Relaxed structures: ZrSn2O6

In ZrSn2O6, one Zr atom in 6 was replaced by Sc or Hf. All runs used one cell of 54 atoms, in which the atoms and the lattice relaxed.

ZrSn2O6 (P-31m), relaxed in HSE06:
{"group": "P-31m", "cell": {"a": 5.251, "c": 4.574}, "sites": [["O", "6k", 0, 0.3353, 0.2602], ["Sn", "2d", "1/3", "2/3", 0.5], ["Zr", "1a", 0, 0, 0]]}

Sc substituting for Zr in ZrSn2O6 (P-31m), 1 in 6, spin-polarized, relaxed in r2SCAN:
{"group": "R-3m", "cell": {"a": 9.145, "c": 27.345}, "sites": [["O", "18h", 0.1067, 0.5534, 0.6232], ["O", "18h", 0.1088, 0.5544, 0.7901], ["O", "18h", 0.1093, 0.5546, 0.1233], ["O", "18h", 0.1097, 0.5548, 0.9568], ["O", "18h", 0.1103, 0.5551, 0.2901], ["O", "18h", 0.1103, 0.5552, 0.4571], ["Sc", "3a", 0, 0, 0], ["Sn", "36i", 0.0001, 0.3339, 0.5837], ["Zr", "3b", 0, 0, 0.5], ["Zr", "6c", 0, 0, 0.167], ["Zr", "6c", 0, 0, 0.3332]]}

Sc substituting for Zr in ZrSn2O6 (P-31m), 1 in 6, spin-polarized, relaxed in PBEsol:
{"group": "R-3m", "cell": {"a": 9.152, "c": 27.262}, "sites": [["O", "18h", 0.1073, 0.5537, 0.6236], ["O", "18h", 0.1093, 0.5547, 0.7905], ["O", "18h", 0.11, 0.555, 0.1236], ["O", "18h", 0.1104, 0.5552, 0.9572], ["O", "18h", 0.111, 0.5555, 0.2905], ["O", "18h", 0.111, 0.5555, 0.4574], ["Sc", "3a", 0, 0, 0], ["Sn", "36i", 0.0002, 0.3341, 0.5837], ["Zr", "3b", 0, 0, 0.5], ["Zr", "6c", 0, 0, 0.1669], ["Zr", "6c", 0, 0, 0.3332]]}

Sc substituting for Zr in ZrSn2O6 (P-31m), 1 in 6, spin-polarized, relaxed in r2SCAN+D3(BJ):
{"group": "R-3m", "cell": {"a": 9.131, "c": 27.229}, "sites": [["O", "18h", 0.1067, 0.5534, 0.6234], ["O", "18h", 0.1087, 0.5543, 0.7902], ["O", "18h", 0.1092, 0.5546, 0.1234], ["O", "18h", 0.1095, 0.5548, 0.957], ["O", "18h", 0.1101, 0.5551, 0.4571], ["O", "18h", 0.1101, 0.5551, 0.2903], ["Sc", "3a", 0, 0, 0], ["Sn", "36i", 0.0001, 0.334, 0.5837], ["Zr", "3b", 0, 0, 0.5], ["Zr", "6c", 0, 0, 0.167], ["Zr", "6c", 0, 0, 0.3332]]}

Sc substituting for Zr in ZrSn2O6 (P-31m), 1 in 6, spin-polarized, relaxed in HSE06:
{"group": "R-3m", "cell": {"a": 9.118, "c": 27.331}, "sites": [["O", "18h", 0.1072, 0.5536, 0.6229], ["O", "18h", 0.1094, 0.5547, 0.1233], ["O", "18h", 0.1094, 0.5547, 0.7897], ["O", "18h", 0.1099, 0.555, 0.9567], ["O", "18h", 0.1104, 0.5552, 0.2901], ["O", "18h", 0.1106, 0.5553, 0.4569], ["Sc", "3a", 0, 0, 0], ["Sn", "36i", 0, 0.3331, 0.7497], ["Zr", "3b", 0, 0, 0.5], ["Zr", "6c", 0, 0, 0.1672], ["Zr", "6c", 0, 0, 0.3334]]}

Hf substituting for Zr in ZrSn2O6 (P-31m), 1 in 6, relaxed in r2SCAN:
{"group": "R-3m", "cell": {"a": 9.119, "c": 27.443}, "sites": [["Hf", "3a", 0, 0, 0], ["O", "18h", 0.1093, 0.5547, 0.4566], ["O", "18h", 0.1094, 0.5547, 0.2902], ["O", "18h", 0.1094, 0.5547, 0.9569], ["O", "18h", 0.1095, 0.5547, 0.1233], ["O", "18h", 0.1095, 0.5547, 0.7902], ["O", "18h", 0.1109, 0.5554, 0.6236], ["Sn", "36i", 0, 0.3331, 0.0832], ["Zr", "3b", 0, 0, 0.5], ["Zr", "6c", 0, 0, 0.1667], ["Zr", "6c", 0, 0, 0.3333]]}

Hf substituting for Zr in ZrSn2O6 (P-31m), 1 in 6, relaxed in PBEsol:
{"group": "R-3m", "cell": {"a": 9.126, "c": 27.376}, "sites": [["Hf", "3a", 0, 0, 0], ["O", "18h", 0.11, 0.555, 0.457], ["O", "18h", 0.1101, 0.555, 0.2905], ["O", "18h", 0.1101, 0.555, 0.9572], ["O", "18h", 0.1102, 0.5551, 0.1237], ["O", "18h", 0.1102, 0.5551, 0.7905], ["O", "18h", 0.111, 0.2221, 0.9572], ["Sn", "36i", 0, 0.3332, 0.0832], ["Zr", "3b", 0, 0, 0.5], ["Zr", "6c", 0, 0, 0.1667], ["Zr", "6c", 0, 0, 0.3333]]}

Hf substituting for Zr in ZrSn2O6 (P-31m), 1 in 6, relaxed in r2SCAN+D3(BJ):
{"group": "R-3m", "cell": {"a": 9.104, "c": 27.334}, "sites": [["Hf", "3a", 0, 0, 0], ["O", "18h", 0.1092, 0.5546, 0.4567], ["O", "18h", 0.1092, 0.5546, 0.2903], ["O", "18h", 0.1093, 0.5546, 0.9569], ["O", "18h", 0.1093, 0.5547, 0.1234], ["O", "18h", 0.1094, 0.5547, 0.7903], ["O", "18h", 0.1108, 0.5554, 0.6237], ["Sn", "36i", 0, 0.3331, 0.0832], ["Zr", "3b", 0, 0, 0.5], ["Zr", "6c", 0, 0, 0.1667], ["Zr", "6c", 0, 0, 0.3333]]}

Hf substituting for Zr in ZrSn2O6 (P-31m), 1 in 6, relaxed in HSE06:
{"group": "R-3m", "cell": {"a": 9.093, "c": 27.424}, "sites": [["Hf", "3a", 0, 0, 0], ["O", "18h", 0.1097, 0.5548, 0.4566], ["O", "18h", 0.1097, 0.5548, 0.29], ["O", "18h", 0.1097, 0.5549, 0.9567], ["O", "18h", 0.1098, 0.5549, 0.1233], ["O", "18h", 0.1098, 0.5549, 0.79], ["O", "18h", 0.1105, 0.5553, 0.6234], ["Sn", "36i", 0, 0.3332, 0.0833], ["Zr", "3b", 0, 0, 0.5], ["Zr", "6c", 0, 0, 0.1667], ["Zr", "6c", 0, 0, 0.3333]]}
